Relaxed structures: NbCo2Al

Hydrostatic pressure was applied to NbCo2Al. The atoms and the lattice relaxed at each pressure.

NbCo2Al (Fm-3m), spin-polarized, relaxed in GAM (VASP):
{"group": "Fm-3m", "cell": {"a": 5.955}, "sites": [["Al", "4b", 0, 0, 0.5], ["Co", "8c", 0.25, 0.25, 0.25], ["Nb", "4a", 0, 0, 0]]}

NbCo2Al (Fm-3m), at 2 GPa, spin-polarized, relaxed in PBEsol (VASP):
{"group": "Fm-3m", "cell": {"a": 5.872}, "sites": [["Al", "4b", 0, 0, 0.5], ["Co", "8c", 0.25, 0.25, 0.25], ["Nb", "4a", 0, 0, 0]]}

NbCo2Al (Fm-3m), at 2 GPa, spin-polarized, relaxed in GAM (VASP):
{"group": "Fm-3m", "cell": {"a": 5.934}, "sites": [["Al", "4b", 0, 0, 0.5], ["Co", "8c", 0.25, 0.25, 0.25], ["Nb", "4a", 0, 0, 0]]}

NbCo2Al (Fm-3m), at 2 GPa, spin-polarized, relaxed in r2SCAN (GPAW):
{"group": "Fm-3m", "cell": {"a": 5.922}, "sites": [["Al", "4b", 0, 0, 0.5], ["Co", "8c", 0.25, 0.25, 0.25], ["Nb", "4a", 0, 0, 0]]}

NbCo2Al (Fm-3m), at 4 GPa, spin-polarized, relaxed in PBEsol (VASP):
{"group": "Fm-3m", "cell": {"a": 5.854}, "sites": [["Al", "4b", 0, 0, 0.5], ["Co", "8c", 0.25, 0.25, 0.25], ["Nb", "4a", 0, 0, 0]]}

NbCo2Al (Fm-3m), at 4 GPa, spin-polarized, relaxed in GAM (VASP):
{"group": "Fm-3m", "cell": {"a": 5.913}, "sites": [["Al", "4b", 0, 0, 0.5], ["Co", "8c", 0.25, 0.25, 0.25], ["Nb", "4a", 0, 0, 0]]}

NbCo2Al (Fm-3m), at 4 GPa, spin-polarized, relaxed in r2SCAN (GPAW):
{"group": "Fm-3m", "cell": {"a": 5.904}, "sites": [["Al", "4b", 0, 0, 0.5], ["Co", "8c", 0.25, 0.25, 0.25], ["Nb", "4a", 0, 0, 0]]}

NbCo2Al (Fm-3m), at 8 GPa, spin-polarized, relaxed in PBEsol (VASP):
{"group": "Fm-3m", "cell": {"a": 5.821}, "sites": [["Al", "4b", 0, 0, 0.5], ["Co", "8c", 0.25, 0.25, 0.25], ["Nb", "4a", 0, 0, 0]]}

NbCo2Al (Fm-3m), at 8 GPa, spin-polarized, relaxed in GAM (VASP):
{"group": "Fm-3m", "cell": {"a": 5.875}, "sites": [["Al", "4b", 0, 0, 0.5], ["Co", "8c", 0.25, 0.25, 0.25], ["Nb", "4a", 0, 0, 0]]}

NbCo2Al (Fm-3m), at 8 GPa, spin-polarized, relaxed in r2SCAN (GPAW):
{"group": "Fm-3m", "cell": {"a": 5.869}, "sites": [["Al", "4b", 0, 0, 0.5], ["Co", "8c", 0.25, 0.25, 0.25], ["Nb", "4a", 0, 0, 0]]}
